Relaxed structures: LaY2Lu3O9

One point defect at a time was put into LaY2Lu3O9: O vacancy (next to 2 La and 2 Lu); Lu vacancy (site 2 of 3). The perfect cell has 30 atoms. Its lattice was held, and the atoms relaxed.

LaY2Lu3O9 (Cm), relaxed in HSE06:
{"group": "Cm", "cell": {"a": 14.071, "b": 3.473, "c": 8.641, "beta": 100.77}, "sites": [["La", "2a", 0.1899, 0.5, 0.1357], ["Lu", "2a", 0.0268, 0, 0.8172], ["Lu", "2a", 0.3084, 0, 0.8559], ["Lu", "2a", 0.3667, 0, 0.516], ["O", "2a", 0.0001, 0.5, 0.9999], ["O", "2a", 0.0295, 0.5, 0.6631], ["O", "2a", 0.1225, 0, 0.2922], ["O", "2a", 0.1734, 0, 0.9475], ["O", "2a", 0.2131, 0, 0.6182], ["O", "2a", 0.3013, 0.5, 0.3826], ["O", "2a", 0.3286, 0.5, 0.0194], ["O", "2a", 0.3728, 0.5, 0.7179], ["O", "2a", 0.4686, 0, 0.347], ["Y", "2a", 0.1346, 0.5, 0.4952], ["Y", "2a", 0.4638, 0.5, 0.192]]}

LaY2Lu3O9 (Cm), relaxed in PBEsol:
{"group": "Cm", "cell": {"a": 13.953, "b": 3.456, "c": 8.577, "beta": 100.57}, "sites": [["La", "2a", 0.1889, 0.5, 0.1355], ["Lu", "2a", 0.0253, 0, 0.8194], ["Lu", "2a", 0.3081, 0, 0.8552], ["Lu", "2a", 0.3678, 0, 0.5169], ["O", "2a", 0.029, 0.5, 0.6651], ["O", "2a", 0.1229, 0, 0.2924], ["O", "2a", 0.1729, 0, 0.9456], ["O", "2a", 0.2141, 0, 0.6165], ["O", "2a", 0.3063, 0.5, 0.3775], ["O", "2a", 0.3279, 0.5, 0.0176], ["O", "2a", 0.3715, 0.5, 0.7158], ["O", "2a", 0.4714, 0, 0.351], ["O", "2a", 0.4985, 0, 0.0004], ["Y", "2a", 0.1339, 0.5, 0.4958], ["Y", "2a", 0.4615, 0.5, 0.1951]]}

A neutral O vacancy (next to 2 La and 2 Lu) in LaY2Lu3O9 (Cm), 30-atom cell, relaxed in HSE06:
29
Lattice="0 -6.9457 0 7.0354 -1.7364 -0.0342 -1.5736 3.4729 8.4963" pbc="T T T"
O 0.023 -5.221 0.03
O 0.042 -1.718 0.016
O 4.515 -1.742 0.411
Lu 2.405 -5.205 1.241
Lu 2.465 -1.739 1.202
Lu 6.375 -1.737 1.502
Lu 6.318 -5.214 1.555
O 1.305 -3.471 2.373
O 1.339 -0.002 2.387
O 6.073 -6.948 2.835
O 6.095 -3.472 2.834
O 3.448 -5.187 3.19
O 3.414 -1.759 3.213
Lu 1.086 -5.217 4.12
Lu 1.121 -1.731 4.1
Y 4.381 -3.468 4.261
Y 4.309 -0.003 4.262
O 1.923 0.007 5.171
O 1.735 -3.479 5.266
O -0.559 -1.689 5.56
O -0.579 1.691 5.565
O 4.262 -5.193 5.949
O 4.177 -1.754 5.964
Y -0.701 -3.471 6.823
Y -0.828 -0.001 6.932
La 2.996 -3.49 7.31
La 2.987 0.017 7.307
O 0.917 -3.435 8.334
O 0.906 -0.036 8.318

A neutral O vacancy (next to 2 La and 2 Lu) in LaY2Lu3O9 (Cm), 30-atom cell, relaxed in PBEsol:
29
Lattice="0 -6.9113 0 6.9763 -1.7278 -0.0223 -1.5464 3.4557 8.4369" pbc="T T T"
O 0.036 -5.189 0.036
O 0.067 -1.707 0.019
O 4.481 -1.736 0.442
Lu 2.38 -5.178 1.247
Lu 2.445 -1.732 1.2
Lu 6.354 -1.729 1.475
Lu 6.266 -5.194 1.56
O 1.299 -3.459 2.378
O 1.351 0.002 2.387
O 6.029 -6.923 2.811
O 6.074 -3.449 2.812
O 3.447 -5.149 3.158
O 3.367 -1.764 3.21
Lu 1.056 -5.195 4.089
Lu 1.114 -1.719 4.068
Y 4.386 -3.447 4.236
Y 4.275 -0.005 4.24
O 1.912 0.016 5.138
O 1.598 -3.467 5.298
O -0.561 -1.65 5.501
O -0.611 1.655 5.493
O 4.25 -5.157 5.904
O 4.124 -1.756 5.932
Y -0.616 -3.456 6.724
Y -0.818 0.001 6.903
La 2.994 -3.483 7.267
La 2.981 0.026 7.26
O 0.935 -3.411 8.298
O 0.923 -0.042 8.276

A neutral O vacancy (next to 2 La and 2 Lu) in LaY2Lu3O9 (Cm), 30-atom cell, relaxed in r2SCAN:
29
Lattice="0 -6.939 0 7.0328 -1.7348 -0.0253 -1.5624 3.4695 8.4894" pbc="T T T"
O 0.034 -5.213 0.035
O 0.058 -1.717 0.021
O 4.515 -1.741 0.447
Lu 2.465 -1.737 1.211
Lu 2.4 -5.2 1.252
Lu 6.389 -1.736 1.498
Lu 6.324 -5.21 1.559
O 1.304 -3.469 2.381
O 1.345 -0.001 2.394
O 6.075 -6.944 2.828
O 6.103 -3.468 2.828
O 3.447 -5.178 3.185
O 3.396 -1.762 3.219
Lu 1.078 -5.214 4.112
Lu 1.12 -1.727 4.091
Y 4.394 -3.463 4.261
Y 4.312 -0.004 4.263
O 1.913 0.01 5.17
O 1.688 -3.477 5.284
O -0.555 -1.677 5.539
O -0.586 1.679 5.538
O 4.279 -5.185 5.944
O 4.18 -1.755 5.962
Y -0.658 -3.468 6.796
Y -0.809 0 6.929
La 3.01 -3.488 7.316
La 2.999 0.018 7.31
O 0.931 -3.428 8.347
O 0.92 -0.039 8.329

A neutral Lu vacancy (site 2 of 3) in LaY2Lu3O9 (Cm), 30-atom cell, spin-polarized, relaxed in HSE06:
29
Lattice="0 -6.9457 0 7.0354 -1.7364 -0.0342 -1.5736 3.4729 8.4963" pbc="T T T"
O 4.449 -5.217 0.322
O 4.542 -1.735 0.568
Lu 2.5 -5.239 1.129
Lu 2.487 -1.715 1.213
Lu 6.552 -1.723 1.298
O 1.404 0 2.383
O 1.38 -3.481 2.499
O 6.105 -7.109 3.018
O 6.195 -3.36 2.957
O 3.322 -5.109 3.217
O 3.312 -1.809 3.291
Lu 1.127 -5.243 4.12
Lu 1.176 -1.708 4.174
Y 4.366 -3.47 4.297
Y 4.193 0.03 4.305
O 1.98 0.03 5.206
O 1.549 -3.494 5.379
O -0.683 1.58 5.413
O -0.614 -1.57 5.455
O 4.266 -5.169 5.864
O 4.088 -1.772 6.028
Y -0.634 -3.479 6.701
Y -0.937 0.006 7.052
La 3.044 -3.493 7.397
La 3.034 0.002 7.428
O 5.487 0.221 8.242
O 0.899 -3.537 8.309
O -1.455 -1.943 8.304
O 0.826 0.046 8.356

A neutral Lu vacancy (site 2 of 3) in LaY2Lu3O9 (Cm), 30-atom cell, spin-polarized, relaxed in PBEsol:
29
Lattice="0 -6.9113 0 6.9763 -1.7278 -0.0223 -1.5464 3.4557 8.4369" pbc="T T T"
O 4.388 -5.193 0.276
O 4.494 -1.747 0.559
Lu 2.448 -5.192 1.138
Lu 2.473 -1.741 1.262
Lu 6.445 -1.764 1.406
O 1.457 0.026 2.335
O 1.419 -3.478 2.524
O 6.241 -3.291 2.915
O 6.082 -7.156 2.97
O 3.347 -5.056 3.166
O 3.327 -1.779 3.277
Lu 1.059 -5.178 4.055
Lu 1.105 -1.722 4.132
Y 4.488 -3.414 4.207
Y 4.206 0.044 4.233
O 1.966 0.055 5.1
O 1.441 -3.493 5.396
O -0.689 1.566 5.43
O -0.561 -1.559 5.548
O 4.24 -5.117 5.805
O 4.037 -1.773 5.972
Y -0.615 -3.465 6.685
Y -0.958 -0.001 7.064
La 3.015 -3.498 7.315
La 2.991 0.013 7.318
O 5.403 0.224 8.175
O 0.903 -3.543 8.293
O -1.422 -1.939 8.296
O 0.829 0.058 8.304

A neutral Lu vacancy (site 2 of 3) in LaY2Lu3O9 (Cm), 30-atom cell, spin-polarized, relaxed in r2SCAN:
29
Lattice="0 -6.939 0 7.0328 -1.7348 -0.0253 -1.5624 3.4695 8.4894" pbc="T T T"
O 4.448 -5.206 0.329
O 4.537 -1.735 0.596
Lu 2.491 -5.229 1.134
Lu 2.477 -1.718 1.225
Lu 6.533 -1.731 1.357
O 1.427 0.012 2.367
O 1.393 -3.484 2.5
O 6.118 -7.154 3.034
O 6.229 -3.324 2.961
O 3.329 -5.098 3.204
O 3.305 -1.808 3.287
Lu 1.116 -5.234 4.094
Lu 1.159 -1.715 4.153
Y 4.402 -3.456 4.272
Y 4.197 0.028 4.287
O 1.97 0.033 5.18
O 1.521 -3.494 5.376
O -0.673 1.571 5.418
O -0.595 -1.56 5.478
O 4.281 -5.163 5.855
O 4.09 -1.767 6.014
Y -0.612 -3.475 6.705
Y -0.942 0.007 7.078
La 3.054 -3.495 7.392
La 3.029 0.013 7.412
O 0.915 -3.536 8.309
O -1.437 -1.942 8.313
O 5.5 0.222 8.261
O 0.835 0.049 8.353
